ScMn5Fe2O12 (C2/m)

The starting structure is that of BiMn7O12 (C2/m), with the Mn on one of its sites replaced by Fe, and Bi replaced by Sc.

VASP relaxed the atoms and the lattice in PBE+U, with PBE PAW potentials (O, Sc_sv, Mn_pv, Fe_pv), a 520 eV cutoff, Gaussian smearing of 0.05 eV, U = 3.9 eV on Mn d, U = 5.3 eV on Fe d and 4×4×4 k-points along the computed cell's own vectors. r2SCAN was run once at that geometry, with no U, from the same starting spins. The spins are collinear and spin–orbit coupling is left out, so no moment has an orbital part. An atom's moment is the part within a sphere round it, so the atoms' moments needn't add up to the cell's. In a test, such moments on V to Ni lay typically 0.2 to 0.4 μB from measured ordered moments. In a test, a search of spin orders like the one below ended with antiparallel spins for three in four known antiferromagnets, and with parallel ones for seven in eight ferromagnets.

Computing times, on virtual CPUs of a shared server
Method | k-points | Work | Runs | Total CPU time
PBE+U (VASP) | 4×4×4 | 1 cell of 20 atoms, relaxed | 11 | 4.3 h
r2SCAN (VASP) | 4×4×4 | 1 cell of 20 atoms, fixed geometry | 1 | 68 min
A total includes any relaxation, mostly from another method's geometry, and further runs for band edges, spin states, other properties or references, whose cells and meshes can differ.

A machine-learned potential finds that the relaxed structure, once disturbed, distorts and gains about 30 meV per atom or more. In a metal, r2SCAN tends to overstate moments. The PBE+U formation energy is against the pure elements, each relaxed by the same method but with no U on Mn or Fe. It includes the fitted corrections of Wang et al. (2021) that the Materials Project uses: −0.687 eV for each O, −1.668 eV for each Mn and −2.256 eV for each Fe. In a test on known compounds, such values lay typically 0.05 eV per atom from measured enthalpies, and over 0.18 in one case of ten. It doesn't show whether the crystal is stable against other compounds.

The crystal is monoclinic, C2/m (No. 12), with a = 10.457 Å, b = 7.655 Å, c = 7.319 Å, β = 134.1°. These and the sites are of the conventional cell, and the computed one has 20 atoms.

Element | Site | Position | Spin moment in PBE+U (μB) | Spin moment in r2SCAN (μB)
O | 8j | 0.2736, 0.1720, 0.2699 | 0.08 | 0.15
O | 4i | 0.8306, 0, 0.1348 | −0.05 | 0.02
O | 4i | 0.1699, 0, 0.4712 | 0.12 | 0.19
O | 8j | 0.4965, 0.1829, 0.1846 | 0.01 | 0.08
Sc | 2a | 0, 0, 0 | 0.07 | 0.06
Mn | 2c | 0, 0, 1/2 | 3.95 | 3.82
Mn | 2d | 0, 1/2, 1/2 | 4.61 | 4.50
Mn | 2b | 0, 1/2, 0 | 4.00 | 3.87
Mn | 4e | 1/4, 1/4, 0 | 3.67 | 3.47
Fe | 4f | 1/4, 1/4, 1/2 | 4.30 | 4.07

Net spin moment of the 20-atom cell: PBE+U gives 30.00 μB, r2SCAN gives 29.70 μB
Formation energy: PBE+U gives −2.039 eV/atom
Volume: PBE+U gives 10.52 Å³ per atom

In PBE+U the state given has parallel spins, and no gap or one of under 0.1 eV. Its spins started with sizes of 5 μB on Mn and 5 μB on Fe. The crystal was first relaxed from a start with parallel spins, and two other patterns of signs were then tried at that geometry. The first state is the one given. The nearest other had antiparallel spins that don't cancel, with a net moment of 4.01 μB for this cell, and lay 10 meV per atom of Fe or Mn above it. So small a difference leaves the true order open. The relaxation kept the symmetry of the atoms and their starting spins. Any distortions of under 0.02 Å were then averaged out.